Relaxed structures: Ba2SrTi3O9

In Ba2SrTi3O9, every Ti atom was replaced by Zr or Hf. Each began in the structure of Ba2SrTi3O9, and the atoms and the lattice relaxed within its symmetry.

Ba2SrZr3O9 (Pmm2), relaxed in PBE (VASP):
{"group": "Pmm2", "cell": {"a": 4.215, "b": 12.641, "c": 4.222}, "sites": [["Ba", "2h", 0.5, 0.3317, 0.4246], ["O", "1a", 0, 0, 0.9504], ["O", "1b", 0, 0.5, 0.4292], ["O", "1d", 0.5, 0.5, 0.93], ["O", "2g", 0, 0.162, 0.4312], ["O", "2g", 0, 0.3322, 0.9315], ["O", "2h", 0.5, 0.1613, 0.938], ["Sr", "1c", 0.5, 0, 0.3874], ["Zr", "1b", 0, 0.5, 0.9274], ["Zr", "2g", 0, 0.1638, 0.9224]]}

Ba2SrZr3O9 (Pmm2), held on the lattice of Ba2SrTi3O9, relaxed in PBE (VASP):
{"group": "Pmm2", "cell": {"a": 3.974, "b": 11.922, "c": 4.147}, "sites": [["Ba", "2h", 0.5, 0.331, 0.4156], ["O", "1a", 0, 0, 0.9733], ["O", "1b", 0, 0.5, 0.4269], ["O", "1d", 0.5, 0.5, 0.9444], ["O", "2g", 0, 0.1608, 0.4248], ["O", "2g", 0, 0.3318, 0.9438], ["O", "2h", 0.5, 0.1603, 0.9483], ["Sr", "1c", 0.5, 0, 0.3856], ["Zr", "1b", 0, 0.5, 0.9144], ["Zr", "2g", 0, 0.1636, 0.9053]]}
